Crystal record: Eu4GeSTe4 (I4mm)

Eu4GeSTe4 was built from Pb4SnSTe4 (I4mm; itself made from PbTe by substitution) by replacing Sn by Ge, then replacing Pb by Eu.

Method
The DFT code relaxed the cell in PBEsol, with the DFT code's soft PAW datasets, plane waves to 420 eV, Gaussian smearing of 0.1 eV. A copy was also relaxed with the machine-learned potential SevenNet-0 and r2SCAN.

Computing times, on virtual CPUs of a shared Intel Xeon server
Method | k-points | One run
PBEsol | 7×7×7 | 98 s on 12 CPUs
r2SCAN | 7×7×7 | 99 s on 8 CPUs
HSE06 | 7×7×7 | 4.7 min on 16 CPUs
HSE12 | 4×4×4 | 3.3 min on 8 CPUs
SevenNet-0 | n/a | under 1 s on 1 CPU
One run is the wall time to compute the 10-atom cell from scratch, at fixed geometry with those k-points, plus any analysis of its bands, orbitals and charges, which differs between methods.

A machine-learned potential finds that this structure, once disturbed, distorts and gains at least 7 meV per atom. The formation energy's elemental references include the S8 molecule. PBEsol: Without U the 4f levels lie too near the Fermi level. r2SCAN: Without U the 4f levels lie too near the Fermi level. The density of states is a broadened average over interpolated bands, and can be 20% or more from the value at the Fermi level itself. Bulk Eu4GeSTe4 was computed with parallel spins. At its relaxed geometry under PBEsol, one antiparallel start ends about 25 meV per magnetic atom higher, and no other order was tried.

Structure
Tetragonal, I4mm (No. 107), with a = 4.385 Å, c = 31.100 Å
S 2a (0, 0, 0.3968)
Ge 2a (0, 0, 0.3139)
Te 2a (0, 0, 0.9983), 2a (0, 0, 0.5959), 2a (0, 0, 0.2047), 2a (0, 0, 0.8007)
Eu 2a (0, 0, 0.1009), 2a (0, 0, 0.6988), 2a (0, 0, 0.8981), 2a (0, 0, 0.4919)

Properties
Formation energy (eV/atom): PBEsol gives −1.407, SevenNet-0 gives −1.409, r2SCAN gives −1.602
Spin moment per atom (μB): PBEsol gives 2.79, r2SCAN gives 2.80
Volume per atom (Å³): PBEsol gives 29.90, SevenNet-0 gives 32.65, r2SCAN gives 32.39
Density of states at E_F (states/eV per atom): PBEsol gives 1.37, r2SCAN gives 1.00

It has no band gap in PBEsol, and the states at the Fermi level are mainly Eu f.

Stability
At 0 K, SevenNet-0 finds it unstable, with imaginary vibration at the zone centre (down to 81i cm⁻¹).